Crystal record: Au12InSb3 (Fmm2)

This crystal was built from Au3In (Pmmn) by replacing 75% of the In by Sb in an ordered pattern.

Method
The DFT code relaxed the cell in PBEsol, with the DFT code's soft PAW datasets, plane waves to 420 eV, Gaussian smearing of 0.1 eV. That geometry also served for the hybrid HSE06. A copy was also relaxed with the machine-learned potential PET-OMat-S.

Computing times, on virtual CPUs of a shared Intel Xeon server
Method | k-points | One run
PBEsol | 5×5×5 | 3.7 min on 1 CPU
r2SCAN | 5×5×5 | 2.5 min on 2 CPUs
HSE06 | 5×5×5 | 5.8 min on 12 CPUs
HSE03 | 5×5×5 | 4.3 min on 12 CPUs
PET-OMat-S | n/a | under 1 s on 1 CPU
One run is the wall time to compute the 16-atom cell from scratch, at fixed geometry with those k-points, plus any analysis of its bands, orbitals and charges, which differs between methods.

A machine-learned potential finds that this structure, once disturbed, distorts and gains at least 9 meV per atom. HSE06 tends to make a metal's bands too wide and its moments too large, so a GGA is often nearer to measurement. The density of states is a broadened average over interpolated bands, and can be 20% or more from the value at the Fermi level itself.

Structure
The crystal is orthorhombic (Fmm2). Its primitive cell in fractional coordinates:
a, b, c = 7.104, 7.104, 7.68 Å; α, β, γ = 63.73°, 116.27°, 87.54°
Sb 0.6676 0.1676 0
Sb 0.1676 0.6676 0
Sb 0.8283 0.3283 0.5
In 0.3319 0.8319 0.5
Au 0.4072 0.4218 0.5
Au 0.9218 0.9072 0.5
Au 0.5867 0.5904 0.9963
Au 0.0904 0.0867 0.0037
Au 0.2943 0.042 0.7461
Au 0.7882 0.5481 0.7461
Au 0.7044 0.9564 0.748
Au 0.2092 0.4559 0.7534
Au 0.0481 0.2882 0.2539
Au 0.542 0.7943 0.2539
Au 0.4564 0.2044 0.252
Au 0.9559 0.7092 0.2466

Stability
At 0 K, PET-OMat-S finds a vibration that is very soft or unstable.

Properties
Method | Formation energy (eV/atom) | Volume per atom (Å³) | Density of states within 0.4 eV of E_F (states/eV per atom)
PBEsol | −0.008 | 18.60 | 0.31
HSE06 | n/a | n/a | 0.25
PET-OMat-S | −0.021 | 19.84 | n/a

It has no band gap in PBEsol, and the states at the Fermi level are mainly Au s, Sb p and Au d. It has none in HSE06 or HSE03 either.